Crystal record: Hf2NiSi2 (C2/m)

The starting structure is a calculated one, made by putting other elements into a structure from the Materials Project or the Crystallography Open Database and relaxing it with the learned potential PET-OMat.

How was it computed?
Our DFT code relaxed the cell in r2SCAN, with our DFT code's soft PAW datasets, plane waves to 500 eV, Gaussian smearing of 0.1 eV. A copy was also relaxed with the hybrid HSE06 (our DFT code) and PBEsol (our DFT code).

Computing times, on virtual CPUs of a shared AMD EPYC server
Method | k-points | One run
r2SCAN (our DFT code) | 10×10×4 | 2.4 min on 1 CPU
r2SCAN (VASP) | 10×10×4 | not given
PBEsol (our DFT code) | 10×10×4 | 91 s on 1 CPU
rMGGAC (VASP) | 10×10×4 | not given
r2SCAN (our DFT code, second run) | 10×10×4 | 80 s on 1 CPU
HSE06 (our DFT code) | 10×10×4 | 83 s on 12 CPUs
HSE12s (our DFT code) | 10×10×4 | 86 s on 12 CPUs
One run is the wall time to compute the 10-atom cell from scratch, at fixed geometry with those k-points, plus any analysis of its bands, orbitals and charges, which differs between methods.

The properties listed below are for a state with no moment on Ni. HSE06 tends to make a metal's bands too wide and its moments too large, so a GGA is often nearer to measurement. The density of states is a broadened average over interpolated bands, and can be 20% or more from the value at the Fermi level itself.

Where are the atoms?
The crystal is monoclinic (C2/m). Its primitive cell in fractional coordinates:
a, b, c = 5.204, 5.204, 9.384 Å; α, β, γ = 115.71°, 115.71°, 43.47°
Si 0.3547 0.3547 0.9355
Si 0.6453 0.6453 0.0645
Si 0.481 0.481 0.6183
Si 0.519 0.519 0.3817
Ni 0.2811 0.2811 0.1471
Ni 0.7189 0.7189 0.8529
Hf 0.0027 0.0027 0.176
Hf 0.9973 0.9973 0.824
Hf 0.1895 0.1895 0.6026
Hf 0.8105 0.8105 0.3974

What is known of its stability?
At 0 K, PBEsol finds no imaginary vibration at the zone centre.

What does the calculation predict?
Formation energy (eV/atom): r2SCAN gives −0.899, HSE06 gives −0.928, PBEsol gives −0.938
Volume per atom (Å³): r2SCAN gives 15.46, HSE06 gives 15.52, PBEsol gives 15.26
Bulk modulus (GPa): PBEsol gives 176
Density of states at E_F (states/eV per atom): r2SCAN gives 0.51, HSE06 gives 0.39, PBEsol gives 0.54
Shear modulus (GPa): PBEsol gives 90
Debye temperature from elasticity (K): PBEsol gives 396

It has no band gap in r2SCAN. It has none in HSE06 or HSE12s either.